Relaxed structures: Mg2ZrO4

In Mg2ZrO4, one Zr atom in 4 was replaced by Ti or La. All runs used one cell of 28 atoms, in which the atoms and the lattice relaxed.

Ti substituting for Zr in Mg2ZrO4 (Imma), 1 in 4, relaxed in PBEsol (VASP):
{"group": "P2/m", "cell": {"a": 6.222, "b": 6.021, "c": 8.6, "beta": 90.24}, "sites": [["Mg", "2m", 0.2514, 0, 0.1385], ["Mg", "2n", 0.2457, 0.5, 0.3685], ["Mg", "4o", 0.245, 0.2491, 0.7458], ["O", "2m", 0.0116, 0, 0.725], ["O", "2m", 0.4776, 0, 0.7387], ["O", "2n", 0.0182, 0.5, 0.7609], ["O", "2n", 0.4825, 0.5, 0.7588], ["O", "4o", 0.2388, 0.2248, 0.5019], ["O", "4o", 0.2493, 0.2653, 0.9958], ["Ti", "1c", 0, 0, 0.5], ["Zr", "1b", 0, 0.5, 0], ["Zr", "1e", 0.5, 0.5, 0], ["Zr", "1g", 0.5, 0, 0.5]]}

La substituting for Zr in Mg2ZrO4 (Imma), 1 in 4, spin-polarized, relaxed in PBEsol (VASP):
{"group": "P2/m", "cell": {"a": 6.474, "b": 6.122, "c": 8.629, "beta": 90.37}, "sites": [["La", "1c", 0, 0, 0.5], ["Mg", "2m", 0.2537, 0, 0.874], ["Mg", "2n", 0.2581, 0.5, 0.633], ["Mg", "4o", 0.2612, 0.2546, 0.2491], ["O", "2m", 0.0317, 0, 0.2367], ["O", "2m", 0.4876, 0, 0.2567], ["O", "2n", 0.017, 0.5, 0.2403], ["O", "2n", 0.4832, 0.5, 0.2363], ["O", "4o", 0.2506, 0.2739, 0.0036], ["O", "4o", 0.2736, 0.2429, 0.4912], ["Zr", "1b", 0, 0.5, 0], ["Zr", "1e", 0.5, 0.5, 0], ["Zr", "1g", 0.5, 0, 0.5]]}
